Computed properties of HfRhPb (Pnma)

HfRhPb was derived from HfRhGe (Pnma) by replacing Ge by Pb.

How was it computed?
Structure relaxed by r2SCAN in a DFT program. Relaxed separately: the hybrid HSE06, PBEsol and the machine-learned potential PET-OMAD-S.

Computing times, on virtual CPUs of a shared AMD EPYC server
Method | k-points | One run
r2SCAN | 5×8×4 | 2.3 min on 1 CPU
PBEsol | 5×8×4 | 95 s on 1 CPU
r2SCAN+rVV10 | 5×8×4 | 38 s on 2 CPUs
HSE06 | 5×8×4 | 55 s on 12 CPUs
HISS | 5×8×4 | 64 s on 12 CPUs
PET-OMAD-S | n/a | under 1 s on 1 CPU
One run is the wall time to compute the 12-atom cell from scratch, at fixed geometry with those k-points, plus any analysis of its bands, orbitals and charges, which differs between methods.

HSE06 tends to make a metal's bands too wide and its moments too large, so a GGA is often nearer to measurement. The density of states is a broadened average over interpolated bands, and can be 20% or more from the value at the Fermi level itself.

Where are the atoms?
data_HfRhPb
_symmetry_space_group_name_H-M 'Pnma'
_symmetry_Int_Tables_number 62
_cell_length_a 6.951
_cell_length_b 4.265
_cell_length_c 8.181
_cell_angle_alpha 90
_cell_angle_beta 90
_cell_angle_gamma 90
loop_
_atom_site_label
_atom_site_fract_x
_atom_site_fract_y
_atom_site_fract_z
Pb1 0.2112 0.25 0.0841
Rh1 0.1127 0.25 0.4175
Hf1 0.0299 0.25 0.7514

What does the calculation predict?
Property | r2SCAN | HSE06 | PBEsol | PET-OMAD-S
Formation energy (eV/atom) | −0.367 | −0.471 | −0.314 | −0.316
Volume per atom (Å³) | 20.21 | 20.05 | 19.68 | 19.93
Bulk modulus (GPa) | 107 | n/a | 114 | 103
Density of states within 0.4 eV of E_F (states/eV per atom) | 0.53 | 0.45 | 0.55 | n/a
Shear modulus (GPa) | 38 | n/a | 40 | 34
Debye temperature from elasticity (K) | 208 | n/a | 212 | 196
Highest phonon at Γ (cm⁻¹) | n/a | n/a | 182 | 176

It has no band gap in r2SCAN, and the states at the Fermi level are mainly Rh d and Hf d. It has none in HSE06 or HISS either.

What is known of its stability?
At 0 K, PBEsol finds no imaginary vibration at the zone centre.